Relaxed structures: CO2

Hydrostatic pressure was applied to CO2. The atoms and the lattice relaxed at each pressure.

CO2 (P42/mnm), relaxed in SCAN+rVV10 (VASP):
{"group": "P4_2/mnm", "cell": {"a": 4.121, "c": 4.555}, "sites": [["C", "2a", 0, 0, 0], ["O", "4f", 0.1997, 0.1997, 0]]}

CO2 (P42/mnm), at 0.5 GPa, relaxed in LDA (VASP):
{"group": "P4_2/mnm", "cell": {"a": 4.03, "c": 4.331}, "sites": [["C", "2a", 0, 0, 0], ["O", "4f", 0.2049, 0.2049, 0]]}

CO2 (P42/mnm), at 0.5 GPa, relaxed in SCAN+rVV10 (VASP):
{"group": "P4_2/mnm", "cell": {"a": 4.067, "c": 4.524}, "sites": [["C", "2a", 0, 0, 0], ["O", "4f", 0.2023, 0.2023, 0]]}

CO2 (P42/mnm), at 1 GPa, relaxed in SCAN+rVV10 (VASP):
{"group": "P4_2/mnm", "cell": {"a": 4.022, "c": 4.503}, "sites": [["C", "2a", 0, 0, 0], ["O", "4f", 0.2046, 0.2046, 0]]}

CO2 (P42/mnm), at 1.5 GPa, relaxed in HSE06+D3 (VASP) (doubtful: two programs disagree under rVV10):
{"group": "P4_2/mnm", "cell": {"a": 4.133, "c": 4.648}, "sites": [["C", "2a", 0, 0, 0], ["O", "4f", 0.1986, 0.1986, 0]]}

CO2 (P42/mnm), at 1.5 GPa, relaxed in LDA (VASP):
{"group": "P4_2/mnm", "cell": {"a": 3.952, "c": 4.305}, "sites": [["C", "2a", 0, 0, 0], ["O", "4f", 0.2088, 0.2088, 0]]}

CO2 (P42/mnm), at 1.5 GPa, relaxed in SCAN+rVV10 (VASP):
{"group": "P4_2/mnm", "cell": {"a": 3.984, "c": 4.482}, "sites": [["C", "2a", 0, 0, 0], ["O", "4f", 0.2065, 0.2065, 0]]}

CO2 (P42/mnm), at 2 GPa, relaxed in SCAN+rVV10 (VASP):
{"group": "P4_2/mnm", "cell": {"a": 3.953, "c": 4.461}, "sites": [["C", "2a", 0, 0, 0], ["O", "4f", 0.208, 0.208, 0]]}
